Relaxed structures: V5Ru

In V5Ru, every Ru atom was replaced by Fe, Os or Ir. Each began in the structure of V5Ru, and the atoms and the lattice relaxed within its symmetry.

V5Ru (Cmmm), relaxed in optPBE-vdW (VASP):
{"group": "Cmmm", "cell": {"a": 4.245, "b": 9.001, "c": 4.203}, "sites": [["Ru", "2c", 0, 0.5, 0.5], ["V", "2a", 0, 0, 0], ["V", "4i", 0, 0.3313, 0], ["V", "4j", 0, 0.1643, 0.5]]}

V5Ru (Cmmm), relaxed in HSE03+SOC (our DFT code):
{"group": "Cmmm", "cell": {"a": 4.254, "b": 8.915, "c": 4.102}, "sites": [["Ru", "2c", 0, 0.5, 0.5], ["V", "2a", 0, 0, 0], ["V", "4i", 0, 0.3308, 0], ["V", "4j", 0, 0.1624, 0.5]]}

V5Fe (Cmmm), relaxed in PBEsol (our DFT code):
{"group": "Cmmm", "cell": {"a": 4.113, "b": 8.76, "c": 4.082}, "sites": [["Fe", "2c", 0, 0.5, 0.5], ["V", "2a", 0, 0, 0], ["V", "4i", 0, 0.3362, 0], ["V", "4j", 0, 0.1626, 0.5]]}

V5Fe (Cmmm), relaxed in optPBE-vdW (VASP):
{"group": "Cmmm", "cell": {"a": 4.166, "b": 8.885, "c": 4.134}, "sites": [["Fe", "2c", 0, 0.5, 0.5], ["V", "2a", 0, 0, 0], ["V", "4i", 0, 0.336, 0], ["V", "4j", 0, 0.1624, 0.5]]}

V5Fe (Cmmm), relaxed in HSE06 (our DFT code):
{"group": "Cmmm", "cell": {"a": 4.117, "b": 8.857, "c": 4.06}, "sites": [["Fe", "2c", 0, 0.5, 0.5], ["V", "2a", 0, 0, 0], ["V", "4i", 0, 0.3368, 0], ["V", "4j", 0, 0.1588, 0.5]]}

V5Fe (Cmmm), relaxed in HSE03+SOC (our DFT code):
{"group": "Cmmm", "cell": {"a": 4.114, "b": 8.859, "c": 4.071}, "sites": [["Fe", "2c", 0, 0.5, 0.5], ["V", "2a", 0, 0, 0], ["V", "4i", 0, 0.3368, 0], ["V", "4j", 0, 0.1592, 0.5]]}

V5Os (Cmmm), relaxed in PBEsol (our DFT code):
{"group": "Cmmm", "cell": {"a": 4.201, "b": 8.882, "c": 4.169}, "sites": [["Os", "2c", 0, 0.5, 0.5], ["V", "2a", 0, 0, 0], ["V", "4i", 0, 0.3324, 0], ["V", "4j", 0, 0.1651, 0.5]]}

V5Os (Cmmm), relaxed in optPBE-vdW (VASP):
{"group": "Cmmm", "cell": {"a": 4.256, "b": 9.001, "c": 4.22}, "sites": [["Os", "2c", 0, 0.5, 0.5], ["V", "2a", 0, 0, 0], ["V", "4i", 0, 0.3321, 0], ["V", "4j", 0, 0.165, 0.5]]}

V5Os (Cmmm), relaxed in HSE06 (our DFT code):
{"group": "Cmmm", "cell": {"a": 4.289, "b": 8.883, "c": 4.106}, "sites": [["Os", "2c", 0, 0.5, 0.5], ["V", "2a", 0, 0, 0], ["V", "4i", 0, 0.3314, 0], ["V", "4j", 0, 0.163, 0.5]]}

V5Os (Cmmm), relaxed in HSE03+SOC (our DFT code):
{"group": "Cmmm", "cell": {"a": 4.259, "b": 8.905, "c": 4.132}, "sites": [["Os", "2c", 0, 0.5, 0.5], ["V", "2a", 0, 0, 0], ["V", "4i", 0, 0.3319, 0], ["V", "4j", 0, 0.1637, 0.5]]}

V5Ir (Cmmm), relaxed in r2SCAN (our DFT code):
{"group": "Cmmm", "cell": {"a": 4.209, "b": 8.964, "c": 4.2}, "sites": [["Ir", "2c", 0, 0.5, 0.5], ["V", "2a", 0, 0, 0], ["V", "4i", 0, 0.3306, 0], ["V", "4j", 0, 0.1663, 0.5]]}

V5Ir (Cmmm), relaxed in PBEsol (our DFT code):
{"group": "Cmmm", "cell": {"a": 4.183, "b": 8.899, "c": 4.177}, "sites": [["Ir", "2c", 0, 0.5, 0.5], ["V", "2a", 0, 0, 0], ["V", "4i", 0, 0.3303, 0], ["V", "4j", 0, 0.1669, 0.5]]}

V5Ir (Cmmm), relaxed in optPBE-vdW (VASP):
{"group": "Cmmm", "cell": {"a": 4.237, "b": 9.022, "c": 4.23}, "sites": [["Ir", "2c", 0, 0.5, 0.5], ["V", "2a", 0, 0, 0], ["V", "4i", 0, 0.33, 0], ["V", "4j", 0, 0.1668, 0.5]]}

V5Ir (Cmmm), relaxed in HSE06 (our DFT code):
{"group": "Cmmm", "cell": {"a": 4.178, "b": 8.937, "c": 4.175}, "sites": [["Ir", "2c", 0, 0.5, 0.5], ["V", "2a", 0, 0, 0], ["V", "4i", 0, 0.3307, 0], ["V", "4j", 0, 0.1658, 0.5]]}

V5Ir (Cmmm), relaxed in HSE03+SOC (our DFT code):
{"group": "Cmmm", "cell": {"a": 4.184, "b": 8.943, "c": 4.178}, "sites": [["Ir", "2c", 0, 0.5, 0.5], ["V", "2a", 0, 0, 0], ["V", "4i", 0, 0.3308, 0], ["V", "4j", 0, 0.166, 0.5]]}
